Monoclinic In2Ga3P4As from first principles

The starting structure is that of GaP (F-43m), with 1/5 of the P replaced by As and 2/5 of the Ga replaced by In in one ordered arrangement.

HSE06: hybrid DFT (our DFT code), gave the structure
r2SCAN: meta-GGA DFT (our DFT code), relaxed for itself
r2SCAN+SOC: meta-GGA DFT (our DFT code), at the HSE06 geometry
HISS+SOC: hybrid DFT (our DFT code), at the HSE06 geometry

Computing times, on virtual CPUs of a shared AMD EPYC server
Method | k-points | One run
HSE06 (our DFT code) | 6×6×6 | 1.8 min on 8 CPUs
r2SCAN (our DFT code) | 6×6×6 | 3.1 min on 1 CPU
r2SCAN+SOC (our DFT code) | 6×6×6 | 2.6 min on 2 CPUs
MS-PBEl (VASP) | 6×6×6 | not given
HISS+SOC (our DFT code) | 3×3×3 | 2.9 min on 4 CPUs
One run is the wall time to compute the 10-atom cell from scratch, at fixed geometry with those k-points, plus any analysis of its bands, orbitals and charges, which differs between methods.

The formation energy's elemental references include orthorhombic P. HISS is a doubly range-separated hybrid on PBE, with exact exchange only at middle range.

Property | HSE06 | r2SCAN | r2SCAN+SOC | HISS+SOC
Band gap (eV) | 1.60 | 1.25 | 1.22 | 2.01
Formation energy (eV/atom) | −0.414 | −0.431 | n/a | n/a
Volume per atom (Å³) | 22.89 | 22.81 | n/a | n/a
Harmonic-mean electron mass (m_e) | n/a | 0.091 | 0.090 | n/a
Harmonic-mean hole mass (m_e) | n/a | 0.20 | 0.19 | n/a

In HSE06 the gap is direct. Local-orbital LDA in the program CP2K disagrees on the band gap, giving 0.51 eV. LDA in the program GPAW disagrees on the band gap, giving 0.59 eV.

At 0 K, PBEsol in our DFT code finds no imaginary vibration at the zone centre.

The crystal is monoclinic (Cm). Its primitive cell in extended XYZ format, in Å:
10
Lattice="0 -4.0045 0 6.6527 2.0022 0.0048 1.8205 2.0022 8.5917" pbc="T T T"
P 6.723 2.002 4.755
P 0.515 -2.002 1.411
P 3.058 -2.002 6.378
P 5.944 0 7.964
Ga 2.416 0 5.217
Ga 5.415 2.002 6.758
Ga 6.149 0 3.547
As 3.732 0 3.149
In 8.413 0 8.581
In 3.03 -2.002 1.668